Relaxed structures: Bi2O2S

Hydrostatic pressure was applied to Bi2O2S. The atoms and the lattice relaxed at each pressure.

Bi2O2S (Pnnm), at 1.5 GPa, relaxed in HSE06 (VASP) (doubtful: the cell's symmetry or starting geometry may have kept it from a lower structure):
{"group": "Pnnm", "cell": {"a": 3.805, "b": 11.889, "c": 3.806}, "sites": [["Bi", "4g", 0.0003, 0.643, 0], ["O", "4g", 0.0002, 0.75, 0.5], ["S", "2a", 0, 0, 0]]}

Bi2O2S (Pnnm), at 1.5 GPa, relaxed in PBEsol (VASP):
{"group": "Pnnm", "cell": {"a": 3.803, "b": 11.827, "c": 3.802}, "sites": [["Bi", "4g", 0.0009, 0.6413, 0], ["O", "4g", 0.0006, 0.75, 0.5], ["S", "2a", 0, 0, 0]]}

Bi2O2S (Pnnm), at 1.5 GPa, relaxed in r2SCAN (VASP) (doubtful: the cell's symmetry or starting geometry may have kept it from a lower structure):
{"group": "Pnnm", "cell": {"a": 3.825, "b": 11.949, "c": 3.825}, "sites": [["Bi", "4g", 0.001, 0.357, 0], ["O", "4g", 0.0007, 0.25, 0.5], ["S", "2a", 0, 0, 0]]}

Bi2O2S (Pnnm), at 3 GPa, relaxed in HSE06 (VASP) (doubtful: the cell's symmetry or starting geometry may have kept it from a lower structure):
{"group": "Pnnm", "cell": {"a": 3.79, "b": 11.812, "c": 3.79}, "sites": [["Bi", "4g", 0.0018, 0.3577, 0], ["O", "4g", 0.0012, 0.25, 0.5], ["S", "2a", 0, 0, 0]]}

Bi2O2S (Pnnm), at 3 GPa, relaxed in PBEsol (VASP):
{"group": "Pnnm", "cell": {"a": 3.787, "b": 11.757, "c": 3.786}, "sites": [["Bi", "4g", 0.0013, 0.3593, 0], ["O", "4g", 0.0009, 0.25, 0.5], ["S", "2a", 0, 0, 0]]}

Bi2O2S (Pnnm), at 3 GPa, relaxed in r2SCAN (VASP) (doubtful: the cell's symmetry or starting geometry may have kept it from a lower structure):
{"group": "Pnnm", "cell": {"a": 3.81, "b": 11.872, "c": 3.81}, "sites": [["Bi", "4g", 0.0025, 0.3577, 0], ["O", "4g", 0.0017, 0.25, 0.5], ["S", "2a", 0, 0, 0]]}

Bi2O2S (Pnnm), at 4.5 GPa, relaxed in HSE06 (VASP):
{"group": "Pnnm", "cell": {"a": 3.776, "b": 11.745, "c": 3.775}, "sites": [["Bi", "4g", 0.0008, 0.6417, 0], ["O", "4g", 0.0006, 0.75, 0.5], ["S", "2a", 0, 0, 0]]}

Bi2O2S (Pnnm), at 4.5 GPa, relaxed in r2SCAN (VASP):
{"group": "Pnnm", "cell": {"a": 3.795, "b": 11.799, "c": 3.796}, "sites": [["Bi", "4g", 0.0001, 0.3583, 0], ["O", "4g", 0.0001, 0.25, 0.5], ["S", "2a", 0, 0, 0]]}

Bi2O2S (started in Pnnm), at 6 GPa, relaxed in HSE06 (VASP):
{"group": "I4/mmm", "cell": {"a": 3.762, "c": 11.678}, "sites": [["Bi", "4e", 0, 0, 0.3589], ["O", "4d", 0, 0.5, 0.25], ["S", "2a", 0, 0, 0]]}

Bi2O2S (started in Pnnm), at 6 GPa, relaxed in PBEsol (VASP):
{"group": "I4/mmm", "cell": {"a": 3.758, "c": 11.63}, "sites": [["Bi", "4e", 0, 0, 0.3604], ["O", "4d", 0, 0.5, 0.25], ["S", "2a", 0, 0, 0]]}

Bi2O2S (started in Pnnm), at 6 GPa, relaxed in r2SCAN (VASP):
{"group": "I4/mmm", "cell": {"a": 3.781, "c": 11.736}, "sites": [["Bi", "4e", 0, 0, 0.3589], ["O", "4d", 0, 0.5, 0.25], ["S", "2a", 0, 0, 0]]}
